Relaxed structures: BaNi2Cu3

One point defect at a time was put into BaNi2Cu3: Ba vacancy; O interstitial. The perfect cell has 24 atoms. Its lattice was held, and the atoms relaxed.

A neutral Ba vacancy in BaNi2Cu3 (Cmcm), 24-atom cell, relaxed in r2SCAN:
{"group": "Imm2", "cell": {"a": 9.795, "b": 10.162, "c": 7.942}, "sites": [["Ba", "2b", 0, 0.5, 0.6998], ["Ba", "4c", 0.227, 0, 0.5184], ["Cu", "2a", 0, 0, 0.8282], ["Cu", "2b", 0, 0.5, 0.285], ["Cu", "4c", 0.2409, 0, 0.9512], ["Cu", "4d", 0, 0.2145, 0.6156], ["Cu", "4d", 0, 0.2764, 0.1197], ["Cu", "8e", 0.2456, 0.2068, 0.1403], ["Ni", "8e", 0.1258, 0.2019, 0.8745], ["Ni", "8e", 0.126, 0.3066, 0.3782]]}

A neutral Ba vacancy in BaNi2Cu3 (Cmcm), 24-atom cell, relaxed in PBEsol:
{"group": "Imm2", "cell": {"a": 9.727, "b": 10.015, "c": 7.914}, "sites": [["Ba", "2b", 0, 0.5, 0.6982], ["Ba", "4c", 0.2307, 0, 0.5218], ["Cu", "2a", 0, 0, 0.8247], ["Cu", "2b", 0, 0.5, 0.2863], ["Cu", "4c", 0.2415, 0, 0.9496], ["Cu", "4d", 0, 0.2117, 0.6153], ["Cu", "4d", 0, 0.2771, 0.1196], ["Cu", "8e", 0.2456, 0.2053, 0.1405], ["Ni", "8e", 0.1258, 0.2042, 0.8744], ["Ni", "8e", 0.1258, 0.3042, 0.3786]]}

A neutral O interstitial in BaNi2Cu3 (Cmcm), 24-atom cell, relaxed in r2SCAN:
25
Lattice="0 -7.9425 0 5.081 3.9712 4.8975 -5.081 3.9712 4.8975" pbc="T T T"
Ba -0.034 -6.632 1.198
Cu -0.08 -3.411 1.198
Ni 1.971 -3.974 2.41
Ni -2.162 -4.007 2.45
Cu -0.074 -4.485 3.576
Cu 2.944 -2.136 3.62
Cu 2.056 1.866 3.589
Cu -3.025 -2.106 3.703
Cu -2.137 1.835 3.672
Ba -0.025 -1.31 3.765
Ni 2.919 -0.036 4.842
Ni 1.991 3.876 4.843
Ni -3.11 -0.003 4.882
Ni -2.084 3.947 4.874
Cu 2.053 -2.119 6.095
Cu -2.168 -1.901 6.095
O 1.483 -0.326 6.095
Ba -0.119 1.532 6.095
Cu -3.124 2.106 6.095
Cu 3.031 2.107 6.095
Cu -0.059 4.497 6.095
Ni -2.084 3.947 7.316
Ni 1.991 3.876 7.347
Ba -0.025 6.632 8.424
Cu -0.074 3.458 8.614

A neutral O interstitial in BaNi2Cu3 (Cmcm), 24-atom cell, relaxed in PBEsol:
25
Lattice="0 -7.9143 0 5.0073 3.9572 4.8634 -5.0073 3.9572 4.8634" pbc="T T T"
Ba -0.027 -6.609 1.189
Cu -0.078 -3.415 1.189
Ni -2.148 -3.993 2.431
Ni 1.965 -3.96 2.393
Cu -0.071 -4.468 3.552
Cu 2.916 -2.128 3.598
Cu -2.091 1.829 3.644
Cu 2.009 1.856 3.568
Cu -2.998 -2.101 3.674
Ba -0.028 -1.308 3.738
Ni -3.042 -0.003 4.848
Ni 2.859 -0.036 4.811
Ni -2.072 3.931 4.842
Ni 1.985 3.865 4.812
Cu 2.033 -2.102 6.053
Cu -2.123 -1.893 6.053
O 1.424 -0.329 6.053
Ba -0.121 1.544 6.053
Cu -3.098 2.1 6.053
Cu 2.999 2.094 6.053
Cu -0.054 4.487 6.053
Ni -2.072 3.931 7.263
Ni 1.985 3.865 7.293
Ba -0.028 6.606 8.367
Cu -0.071 3.447 8.553
